Relaxed structures: FeAs4

Biaxial strain was applied to FeAs4 in the (100) plane. Positive strain is tensile. The atoms and the rest of the lattice relaxed, so that the only stress is the imposed one.

FeAs4 (C2/c), +1.5% biaxial strain in the (100) plane, relaxed in PBEsol (GPAW):
{"group": "C2/c", "cell": {"a": 5.424, "b": 11.215, "c": 12.013, "beta": 92.08}, "sites": [["As", "8f", 0.032, 0.0979, 0.5543], ["As", "8f", 0.0555, 0.3924, 0.5228], ["As", "8f", 0.205, 0.2713, 0.2009], ["As", "8f", 0.209, 0.4323, 0.718], ["Fe", "4c", 0.25, 0.25, 0], ["Fe", "4e", 0, 0.0807, 0.75]]}

FeAs4 (C2/c), +3% biaxial strain in the (100) plane, relaxed in PBEsol (GPAW):
{"group": "C2/c", "cell": {"a": 5.382, "b": 11.381, "c": 12.191, "beta": 92.2}, "sites": [["As", "8f", 0.0313, 0.0977, 0.5547], ["As", "8f", 0.0552, 0.3929, 0.5234], ["As", "8f", 0.2054, 0.2711, 0.2004], ["As", "8f", 0.2098, 0.4316, 0.7178], ["Fe", "4c", 0.25, 0.25, 0], ["Fe", "4e", 0, 0.0808, 0.75]]}

FeAs4 (C2/c), +4.5% biaxial strain in the (100) plane, relaxed in PBEsol (GPAW):
{"group": "C2/c", "cell": {"a": 5.341, "b": 11.546, "c": 12.368, "beta": 92.32}, "sites": [["As", "8f", 0.0307, 0.0976, 0.5552], ["As", "8f", 0.0549, 0.3934, 0.5241], ["As", "8f", 0.2057, 0.2709, 0.1999], ["As", "8f", 0.2106, 0.431, 0.7175], ["Fe", "4c", 0.25, 0.25, 0], ["Fe", "4e", 0, 0.0811, 0.75]]}

FeAs4 (C2/c), +4.5% biaxial strain in the (100) plane, other dimensions held, relaxed in PBEsol (GPAW):
{"group": "C2/c", "cell": {"a": 5.468, "b": 11.546, "c": 12.368, "beta": 92.03}, "sites": [["As", "8f", 0.0303, 0.098, 0.5548], ["As", "8f", 0.0558, 0.3931, 0.5235], ["As", "8f", 0.207, 0.2713, 0.2003], ["As", "8f", 0.2089, 0.4314, 0.7178], ["Fe", "4c", 0.25, 0.25, 0], ["Fe", "4e", 0, 0.0809, 0.75]]}
